Relaxed structures: BaMg2P2

In BaMg2P2, every P atom was replaced by N, As or Sb. Each began in the structure of BaMg2P2, and the atoms and the lattice relaxed within its symmetry.

BaMg2P2 (P-3m1), relaxed in N12 (VASP):
{"group": "P-3m1", "cell": {"a": 4.294, "c": 7.465}, "sites": [["Ba", "1a", 0, 0, 0], ["Mg", "2d", "1/3", "2/3", 0.3783], ["P", "2d", "1/3", "2/3", 0.7237]]}

BaMg2N2 (P-3m1), relaxed in PBEsol (Quantum ESPRESSO):
{"group": "P-3m1", "cell": {"a": 3.679, "c": 6.668}, "sites": [["Ba", "1a", 0, 0, 0], ["Mg", "2d", "1/3", "2/3", 0.3758], ["N", "2d", "1/3", "2/3", 0.7081]]}

BaMg2N2 (P-3m1), relaxed in N12 (VASP):
{"group": "P-3m1", "cell": {"a": 3.639, "c": 6.664}, "sites": [["Ba", "1a", 0, 0, 0], ["Mg", "2d", "1/3", "2/3", 0.377], ["N", "2d", "1/3", "2/3", 0.7055]]}

BaMg2N2 (P-3m1), relaxed in LDA (SIESTA):
{"group": "P-3m1", "cell": {"a": 3.661, "c": 6.623}, "sites": [["Ba", "1a", 0, 0, 0], ["Mg", "2d", "1/3", "2/3", 0.3757], ["N", "2d", "1/3", "2/3", 0.7091]]}

BaMg2As2 (P-3m1), relaxed in N12 (VASP):
{"group": "P-3m1", "cell": {"a": 4.438, "c": 7.64}, "sites": [["As", "2d", "1/3", "2/3", 0.7288], ["Ba", "1a", 0, 0, 0], ["Mg", "2d", "1/3", "2/3", 0.3789]]}

BaMg2As2 (P-3m1), relaxed in LDA (SIESTA):
{"group": "P-3m1", "cell": {"a": 4.443, "c": 7.585}, "sites": [["As", "2d", "1/3", "2/3", 0.7313], ["Ba", "1a", 0, 0, 0], ["Mg", "2d", "1/3", "2/3", 0.3753]]}

BaMg2Sb2 (P-3m1), relaxed in N12 (VASP):
{"group": "P-3m1", "cell": {"a": 4.741, "c": 8.059}, "sites": [["Ba", "1a", 0, 0, 0], ["Mg", "2d", "1/3", "2/3", 0.3801], ["Sb", "2d", "1/3", "2/3", 0.7352]]}

BaMg2As2 (P-3m1), held on the lattice of BaMg2P2, relaxed in r2SCAN (VASP):
{"group": "P-3m1", "cell": {"a": 4.362, "c": 7.601}, "sites": [["As", "2d", "1/3", "2/3", 0.7272], ["Ba", "1a", 0, 0, 0], ["Mg", "2d", "1/3", "2/3", 0.3773]]}

BaMg2As2 (P-3m1), held on the lattice of BaMg2P2, relaxed in PBEsol (Quantum ESPRESSO):
{"group": "P-3m1", "cell": {"a": 4.347, "c": 7.513}, "sites": [["As", "2d", "1/3", "2/3", 0.7312], ["Ba", "1a", 0, 0, 0], ["Mg", "2d", "1/3", "2/3", 0.3761]]}

BaMg2As2 (P-3m1), held on the lattice of BaMg2P2, relaxed in N12 (VASP):
{"group": "P-3m1", "cell": {"a": 4.293, "c": 7.466}, "sites": [["As", "2d", "1/3", "2/3", 0.7306], ["Ba", "1a", 0, 0, 0], ["Mg", "2d", "1/3", "2/3", 0.3786]]}

BaMg2As2 (P-3m1), held on the lattice of BaMg2P2, relaxed in LDA (SIESTA):
{"group": "P-3m1", "cell": {"a": 4.328, "c": 7.447}, "sites": [["As", "2d", "1/3", "2/3", 0.7326], ["Ba", "1a", 0, 0, 0], ["Mg", "2d", "1/3", "2/3", 0.3752]]}
